Computed properties of BaSeCl (C2/m)

This crystal was modelled from BaSF (C2/m) by replacing F by Cl, then replacing S by Se.

VASP relaxed the cell in r2SCAN, with PBE PAW potentials (Cl, Se, Ba_sv_GW), a 520 eV cutoff, Gaussian smearing of 0.02 eV. A copy was also relaxed with the hybrid HSE06 (VASP), PBEsol (VASP) and the machine-learned potential SevenNet-l3i5.

Computing times, on virtual CPUs of a shared Intel Xeon server
Method | k-points | One run
r2SCAN (VASP) | 6×6×3 | 3.7 min on 1 CPU
PBEsol (VASP) | 6×6×3 | 2 min on 1 CPU
r2SCAN+rVV10 (VASP) | 6×6×3 | 9 min on 1 CPU
HSE06 (VASP) | 3×3×2 | 7.8 min on 1 CPU
sX-LDA (VASP) | 3×3×2 | 6.7 min on 2 CPUs
SevenNet-l3i5 | n/a | under 1 s on 1 CPU
One run is the wall time to compute the 6-atom cell from scratch, at fixed geometry with those k-points, plus any analysis of its bands, orbitals and charges, which differs between methods. Semilocal runs correct the energies, forces and stresses of HSE06 (VASP) for a coarse k-mesh, and a single run's time leaves them out.

The HSE06 k-mesh is coarse, which can put its gap about 0.05 eV off.

The crystal is monoclinic (C2/m). Its primitive cell in extended XYZ format, in Å:
6
Lattice="3.413 -3.4129 0.0492 3.413 3.4129 0.0492 -1.8606 0 8.0009" pbc="T T T"
Cl 3.413 -1.77 0.049
Cl 3.413 1.77 0.049
Se 1.778 0 3.076
Se 3.187 0 5.023
Ba 0.007 0 6.088
Ba 4.959 0 2.011

Ba has 4 Cl at 3.06 to 3.14 and 4 Se at 3.35 to 3.60 Å.

At 0 K, SevenNet-l3i5 finds no imaginary vibration in a supercell of 48 atoms.

Property | r2SCAN | HSE06 | PBEsol | SevenNet-l3i5
Band gap (eV) | 2.20 | 2.88 | 1.83 | n/a
Formation energy (eV/atom) | −2.219 | −2.094 | −1.958 | −1.956
Volume per atom (Å³) | 31.17 | 31.60 | 29.53 | 33.12
Bulk modulus (GPa) | n/a | n/a | n/a | 24
Harmonic-mean electron mass (m_e) | 1.266 | 0.976 | 1.120 | n/a
Harmonic-mean hole mass (m_e) | 1.87 | 2.34 | n/a | n/a

In r2SCAN the gap is indirect; the valence edge is mainly Se p; the conduction edge is mainly Se p.